Relaxed structures from a DFT study of interstitial Al in Ga2O3 (C2/m)

They can include metastable forms and reference structures, such as a clean host or a free molecule. Learned potentials proposed many of the starting structures, and made any amorphous part.

A periodic cell (AlGa32O48, charge +1), relaxed in HSE06:
81
Lattice="7.5168 1.5199 -5.6385 -6.1282 7.5993 -0.0024 4.7396 7.5993 5.6432" pbc="T T T"
O 3.391 6.068 -5.293
Ga 5.321 3.047 -4.634
Ga 5.312 6.092 -4.603
O 7.212 3.042 -4.257
O 1.052 7.61 -4.254
Ga 2.058 6.101 -4.006
Ga 2.068 9.119 -3.989
O 4.95 1.55 -3.469
O 4.962 4.559 -3.491
O 4.97 7.596 -3.432
O 2.529 3.056 -2.228
O 2.485 6.136 -2.25
O 8.729 7.573 -2.207
O 2.52 9.144 -2.209
O 2.568 12.142 -2.237
Ga 5.483 4.584 -1.76
Ga 5.429 7.545 -1.667
Ga -0.636 9.088 -1.742
Ga -0.757 6.125 -1.644
O 0.218 4.598 -1.453
O 6.351 12.149 -1.519
O 6.47 6.067 -1.416
O 0.313 7.586 -1.371
Ga 5.443 10.46 -1.394
Ga 5.44 13.836 -1.398
O 6.478 9.002 -1.261
O 0.245 10.641 -1.3
Ga 2.072 1.453 -1.174
Ga 2.074 4.646 -1.153
Ga 8.351 6.065 -1.069
Ga 2.225 7.615 -1.056
Ga 2.19 10.647 -1.058
Ga 8.367 9.066 -1.014
O 4.027 4.755 -0.616
O -2.108 8.911 -0.619
O 4.102 7.6 -0.369
O -2.047 6.096 -0.315
O 10.216 9.102 -0.343
O 4.057 10.631 -0.271
O 4.065 13.684 -0.258
O 1.853 3.042 0.149
Ga 3.799 3.031 0.199
O 2.07 9.082 0.33
O 8.144 10.669 0.338
O 2.069 12.175 0.321
O 2.045 6.033 0.374
O -4.077 7.649 0.394
O 8.16 7.589 0.37
Ga 3.93 6.034 1.038
Ga -2.185 7.624 1.081
Ga 3.917 9.107 1.066
Ga 3.908 12.16 1.105
Ga 3.878 15.204 1.092
O 5.848 6.037 1.319
O 5.828 12.164 1.309
O -0.294 4.554 1.361
O -0.256 7.608 1.386
O 5.816 9.152 1.379
Ga 0.706 3.035 1.622
Ga 6.769 7.599 1.6
Ga 0.695 6.059 1.668
Ga 0.878 9.022 1.718
O 0.051 10.631 1.675
Ga 6.844 10.657 1.651
Ga 0.87 12.247 1.711
O 3.565 7.574 2.179
O 3.503 10.637 2.215
O 3.501 13.686 2.237
Al -1.61 10.632 2.28
O 3.726 4.661 2.449
O -2.405 9.005 2.452
O 1.058 15.155 3.375
O 1.225 9.058 3.51
O 1.193 12.209 3.51
Ga 3.982 7.606 3.955
Ga 4 10.66 3.971
O 4.948 9.122 4.212
O -1.066 13.785 4.404
Ga 0.861 10.636 4.591
Ga 0.835 13.712 4.64
O 2.703 10.653 5.286

A periodic cell (AlGa32O48, charge +2, net moment 1 μB), relaxed in HSE06:
81
Lattice="7.5168 1.5199 -5.6385 -6.1282 7.5993 -0.0024 4.7396 7.5993 5.6432" pbc="T T T"
O 3.389 6.073 -5.301
Ga 5.32 3.042 -4.635
Ga 5.314 6.085 -4.608
O 7.215 3.041 -4.255
O 1.06 7.61 -4.26
Ga 8.216 4.552 -3.993
Ga 2.064 6.1 -3.997
Ga 2.077 9.119 -3.994
O 4.943 1.544 -3.465
O 4.952 4.556 -3.491
O 4.964 7.589 -3.433
O 2.537 3.052 -2.189
O 2.525 6.122 -2.239
O 8.736 7.577 -2.208
O 2.54 9.145 -2.214
O 2.578 12.146 -2.224
Ga 5.506 4.577 -1.777
Ga -0.605 9.079 -1.757
Ga 5.424 7.535 -1.666
Ga -0.747 6.115 -1.647
O 6.327 12.154 -1.497
O 0.228 4.59 -1.428
O 6.467 6.064 -1.411
O 0.326 7.574 -1.376
Ga 5.415 10.449 -1.411
Ga 5.409 13.858 -1.418
O 6.46 9.007 -1.29
O 0.253 10.636 -1.311
Ga 2.071 1.441 -1.155
Ga 2.075 4.652 -1.14
Ga 8.345 6.074 -1.061
Ga 2.236 7.617 -1.062
Ga 2.195 10.647 -1.055
Ga 8.354 9.078 -1.027
O 4.082 4.698 -0.552
O -2.047 8.964 -0.55
O 4.103 7.593 -0.36
O 10.203 9.121 -0.351
O -2.054 6.086 -0.334
O 4.055 10.628 -0.27
O 4.06 13.689 -0.261
O 1.923 3.037 0.221
Ga 3.808 3.032 0.171
O 2.066 9.088 0.33
O 8.137 10.668 0.342
O 2.065 12.169 0.325
O 2.062 6.022 0.376
O 8.158 7.595 0.363
O -4.064 7.654 0.384
Ga 3.936 6.079 1.045
Ga -2.181 7.585 1.075
Ga 3.918 9.117 1.078
Ga 3.91 12.162 1.112
Ga 3.876 15.203 1.091
O 5.842 6.057 1.334
O 5.83 12.163 1.335
O -0.292 4.549 1.36
O -0.263 7.593 1.374
O 5.82 9.154 1.394
O -0.068 10.63 1.511
Ga 6.785 7.608 1.613
Ga 0.703 6.053 1.667
Ga 0.844 9.03 1.687
Ga 6.847 10.658 1.675
Ga 0.837 12.236 1.679
O 3.552 7.588 2.192
O 3.498 10.64 2.22
O 3.504 13.684 2.238
O 3.731 4.613 2.392
O -2.395 9.052 2.394
Al -1.585 10.633 2.369
O 1.097 15.164 3.39
O 1.153 9.092 3.481
O 1.131 12.172 3.477
Ga 3.981 7.629 3.965
Ga 3.997 10.665 3.972
O 4.957 9.136 4.235
O -1.076 13.788 4.367
Ga 0.855 10.635 4.62
Ga 0.83 13.693 4.617
O 2.698 10.652 5.284

A periodic cell (AlGa32O48, charge +3), relaxed in DD-RSH-CAM:
81
Lattice="7.5168 1.5199 -5.6385 -6.1282 7.5993 -0.0024 4.7396 7.5993 5.6432" pbc="T T T"
O 3.381 6.063 -5.249
Ga 5.309 3.076 -4.693
Ga 5.282 6.065 -4.575
O 7.191 3.039 -4.265
O 1.062 7.614 -4.274
Ga 8.133 4.586 -3.971
Ga 2.005 6.071 -3.987
Ga 2.046 9.13 -3.958
O 4.851 1.512 -3.651
O 4.999 4.52 -3.417
O 4.939 7.565 -3.405
O 2.426 6.105 -2.2
O 8.53 7.638 -2.223
O 2.443 9.125 -2.155
O 2.414 12.146 -2.184
O 2.588 3.041 -2.128
Ga -0.969 9.106 -1.946
Ga 5.451 7.554 -1.67
Ga 5.452 10.659 -1.713
Ga 5.369 4.506 -1.627
Ga -0.756 6.113 -1.638
O 0.269 4.603 -1.385
O 6.361 12.186 -1.36
O 6.36 6.018 -1.32
O 0.135 7.738 -1.288
O 6.339 9.115 -1.303
O 0.127 10.474 -1.25
Ga 8.267 6.095 -1.078
Ga 2.134 7.591 -1.073
Ga 2.153 1.528 -0.977
Ga 2.167 4.585 -1.036
Ga 8.259 9.106 -1.003
Ga 2.163 10.659 -1.05
O -2.095 6.044 -0.351
O 10.191 9.107 -0.432
O 4.085 10.606 -0.351
O 4.047 13.654 -0.385
O 4.013 4.633 -0.346
O 4.083 7.647 -0.348
O -1.919 9.131 -0.319
O 8.155 7.541 0.332
O 1.998 3.051 0.39
O 1.99 6.196 0.375
O -4.112 7.634 0.388
O 1.736 9.146 0.382
Al -0.083 9.169 0.375
O 8.152 10.682 0.361
O 2.001 12.078 0.403
Ga 4.389 9.13 0.794
Ga 3.926 15.164 0.938
Ga 3.89 6.092 1.004
Ga 3.882 12.19 1.027
Ga -2.312 7.559 1.127
Ga -2.342 10.719 1.152
O -0.411 7.692 1.325
O -0.438 10.625 1.332
O -0.324 4.6 1.359
O 5.791 6.114 1.429
O 5.784 12.105 1.423
O 6.04 9.107 1.471
Ga 0.585 6.175 1.636
Ga 6.939 7.526 1.73
Ga 6.93 10.688 1.736
Ga 0.581 12.114 1.661
O 3.524 4.66 2.234
O 3.517 7.806 2.203
O -2.649 9.138 2.214
Ga 2.17 9.144 2.178
O 3.516 10.48 2.226
O 3.603 13.688 2.204
O 1.077 12.134 3.425
O 1.072 9.134 3.539
O 1.214 15.216 3.506
Ga 4.079 7.617 4.017
Ga 4.066 10.678 4.045
Ga -2.1 12.194 3.987
O 5.03 9.147 4.271
O -1.096 13.703 4.252
Ga 0.735 10.678 4.649
Ga 0.814 13.658 4.598
O 2.686 10.654 5.275

A periodic cell (AlGa32O48, charge +2, net moment 1 μB), relaxed in DD-RSH-CAM:
81
Lattice="7.5168 1.5199 -5.6385 -6.1282 7.5993 -0.0024 4.7396 7.5993 5.6432" pbc="T T T"
O 3.399 6.071 -5.291
Ga 5.328 3.042 -4.64
Ga 5.324 6.086 -4.615
O 7.223 3.039 -4.274
O 1.07 7.608 -4.269
Ga 8.207 4.552 -3.999
Ga 2.063 6.099 -3.997
Ga 2.073 9.119 -3.995
O 4.988 1.541 -3.471
O 4.999 4.558 -3.496
O 5.005 7.588 -3.435
O 2.499 3.052 -2.189
O 2.484 6.123 -2.233
O 8.695 7.578 -2.203
O 2.495 9.144 -2.208
O 2.531 12.146 -2.22
Ga 5.508 4.58 -1.772
Ga -0.606 9.08 -1.754
Ga 5.431 7.541 -1.662
Ga -0.742 6.114 -1.648
O 6.322 12.152 -1.509
O 0.22 4.59 -1.416
O 6.457 6.065 -1.398
O 0.314 7.577 -1.366
Ga 5.418 10.456 -1.413
Ga 5.413 13.849 -1.419
O 6.452 9.012 -1.274
O 0.242 10.637 -1.303
Ga 2.059 1.44 -1.151
Ga 2.063 4.654 -1.135
Ga 8.335 6.074 -1.054
Ga 2.225 7.62 -1.056
Ga 8.347 9.078 -1.02
Ga 2.186 10.646 -1.048
O 4.069 4.685 -0.563
O -2.06 8.979 -0.562
O 4.093 7.591 -0.374
O 10.195 9.125 -0.364
O -2.061 6.086 -0.346
O 4.05 10.624 -0.281
O 4.054 13.691 -0.274
O 1.923 3.037 0.22
Ga 3.793 3.033 0.163
O 2.074 9.087 0.346
O 2.073 12.169 0.338
O 2.07 6.02 0.385
O 8.166 7.598 0.375
O -4.058 7.652 0.393
O 8.146 10.672 0.354
Ga 3.944 6.083 1.04
Ga -2.175 7.581 1.07
Ga 3.925 9.116 1.072
Ga 3.917 12.164 1.103
Ga 3.888 15.203 1.081
O 5.85 6.058 1.327
O 5.837 12.165 1.322
O -0.284 4.551 1.351
O -0.256 7.592 1.365
O 5.827 9.153 1.383
O -0.057 10.63 1.53
Ga 6.784 7.609 1.614
Ga 0.701 6.054 1.666
Ga 0.838 9.029 1.69
Ga 6.84 10.659 1.671
Ga 0.832 12.236 1.682
O 3.595 7.589 2.191
O 3.541 10.642 2.214
O 3.546 13.687 2.232
O 3.766 4.613 2.397
O -2.36 9.05 2.398
Al -1.569 10.632 2.365
O 1.059 15.163 3.396
O 1.119 9.091 3.485
O 1.1 12.173 3.481
Ga 3.99 7.624 3.969
Ga 4.004 10.663 3.972
O 4.951 9.134 4.24
O -1.085 13.781 4.38
Ga 0.857 10.635 4.626
Ga 0.821 13.692 4.623
O 2.694 10.652 5.272

A periodic cell (AlGa32O48, charge +1), relaxed in DD-RSH-CAM:
81
Lattice="7.5168 1.5199 -5.6385 -6.1282 7.5993 -0.0024 4.7396 7.5993 5.6432" pbc="T T T"
O 3.405 6.067 -5.277
Ga 5.328 3.044 -4.638
Ga 5.323 6.092 -4.608
O 7.222 3.037 -4.283
O 1.063 7.607 -4.262
Ga 2.057 6.101 -4.005
Ga 2.065 9.117 -3.99
O 4.996 1.545 -3.475
O 5.014 4.559 -3.498
O 5.012 7.59 -3.431
O 2.484 3.059 -2.236
O 2.441 6.138 -2.243
O 8.684 7.571 -2.202
O 2.477 9.144 -2.205
O 2.523 12.141 -2.236
Ga 5.483 4.583 -1.757
Ga 5.438 7.55 -1.661
Ga -0.639 9.092 -1.74
Ga -0.753 6.126 -1.645
O 6.347 12.149 -1.518
O 0.208 4.599 -1.435
O 6.457 6.065 -1.397
O 0.299 7.591 -1.357
Ga 5.447 10.467 -1.4
Ga 5.445 13.827 -1.401
O 0.238 10.642 -1.295
Ga 2.064 1.454 -1.178
Ga 2.063 4.647 -1.153
O 6.471 9.006 -1.245
Ga 8.34 6.064 -1.066
Ga 2.215 7.62 -1.051
Ga 2.183 10.647 -1.056
Ga 8.361 9.064 -1.008
O 4.012 4.734 -0.63
O -2.125 8.938 -0.634
O 4.092 7.598 -0.382
O 10.209 9.102 -0.357
O -2.054 6.099 -0.326
O 4.052 10.628 -0.284
O 4.058 13.686 -0.272
O 1.855 3.041 0.149
Ga 3.779 3.033 0.2
O 2.077 9.082 0.347
O 2.076 12.174 0.334
O 2.052 6.033 0.385
O -4.068 7.645 0.406
O 8.169 7.59 0.381
O 8.154 10.673 0.351
Ga 3.934 6.043 1.038
Ga -2.183 7.613 1.084
Ga 3.925 9.108 1.059
Ga 3.914 12.163 1.097
Ga 3.89 15.203 1.083
O -0.285 4.556 1.35
O 5.855 6.037 1.311
O 5.834 12.168 1.295
O -0.25 7.608 1.374
O 5.823 9.149 1.368
Ga 0.692 3.033 1.616
Ga 6.768 7.6 1.601
Ga 6.833 10.658 1.643
Ga 0.693 6.06 1.666
Ga 0.873 9.021 1.724
O 0.061 10.632 1.693
Ga 0.866 12.248 1.717
O 3.607 7.578 2.178
O 3.547 10.64 2.209
O 3.543 13.688 2.232
Al -1.593 10.633 2.284
O 3.766 4.667 2.448
O -2.364 8.998 2.449
O 1.021 15.152 3.38
O 1.188 9.055 3.515
O 1.161 12.213 3.517
Ga 3.991 7.599 3.958
Ga 4.01 10.658 3.968
O 4.944 9.118 4.217
O -1.072 13.78 4.418
Ga 0.865 10.635 4.598
Ga 0.827 13.712 4.648
O 2.701 10.65 5.271

A periodic cell (AlGa32O48, charge +2, net moment 1 μB), relaxed in DD-RSH-CAM:
81
Lattice="7.5168 1.5199 -5.6385 -6.1282 7.5993 -0.0024 4.7396 7.5993 5.6432" pbc="T T T"
O 3.38 6.063 -5.257
Ga 5.307 3.076 -4.691
Ga 5.281 6.064 -4.577
O 7.189 3.04 -4.262
O 1.061 7.616 -4.271
Ga 8.135 4.588 -3.971
Ga 2.01 6.073 -3.989
Ga 2.047 9.131 -3.957
O 4.852 1.516 -3.647
O 4.998 4.52 -3.416
O 4.931 7.563 -3.409
O 2.431 6.106 -2.202
O 8.532 7.633 -2.224
O 2.445 9.128 -2.157
O 2.417 12.147 -2.187
O 2.59 3.041 -2.122
Ga -0.975 9.105 -1.939
Ga 5.444 7.551 -1.673
Ga 5.45 10.66 -1.714
Ga 5.369 4.507 -1.624
Ga -0.755 6.115 -1.638
O 0.272 4.606 -1.381
O 6.361 12.188 -1.366
O 6.362 6.019 -1.325
O 0.137 7.738 -1.285
O 6.338 9.112 -1.311
O 0.126 10.476 -1.25
Ga 8.268 6.092 -1.075
Ga 2.137 7.593 -1.073
Ga 2.15 1.526 -0.974
Ga 2.169 4.59 -1.034
Ga 8.258 9.106 -1.008
Ga 2.167 10.659 -1.049
O 4.083 7.643 -0.35
O 10.193 9.106 -0.43
O 4.088 10.61 -0.358
O 4.048 13.656 -0.379
O 4.016 4.631 -0.34
O -2.094 6.043 -0.349
O -1.918 9.131 -0.306
O 8.15 7.542 0.327
O 1.996 3.051 0.388
O 1.987 6.191 0.371
O -4.115 7.634 0.387
O 1.729 9.142 0.377
Al -0.086 9.168 0.374
O 8.15 10.686 0.358
O 1.998 12.081 0.397
Ga 4.393 9.132 0.79
Ga 3.925 15.17 0.937
Ga 3.889 6.091 1.012
Ga 3.88 12.19 1.033
Ga -2.313 7.558 1.124
Ga -2.343 10.716 1.153
O -0.412 7.692 1.329
O -0.438 10.619 1.337
O -0.325 4.602 1.363
O 5.791 6.107 1.433
O 5.785 12.109 1.425
O 6.048 9.107 1.469
Ga 0.589 6.176 1.635
Ga 6.94 7.52 1.73
Ga 6.931 10.693 1.738
Ga 0.585 12.108 1.661
O 3.517 4.653 2.236
O 3.521 7.791 2.202
O -2.653 9.134 2.211
Ga 2.176 9.143 2.177
O 3.521 10.491 2.224
O 3.6 13.697 2.204
O 1.082 12.135 3.426
O 1.057 9.132 3.529
O 1.217 15.218 3.507
Ga 4.081 7.616 4.015
Ga 4.065 10.68 4.041
Ga -2.105 12.195 3.989
O 5.032 9.148 4.274
O -1.093 13.701 4.257
Ga 0.734 10.674 4.643
Ga 0.815 13.66 4.597
O 2.688 10.657 5.282
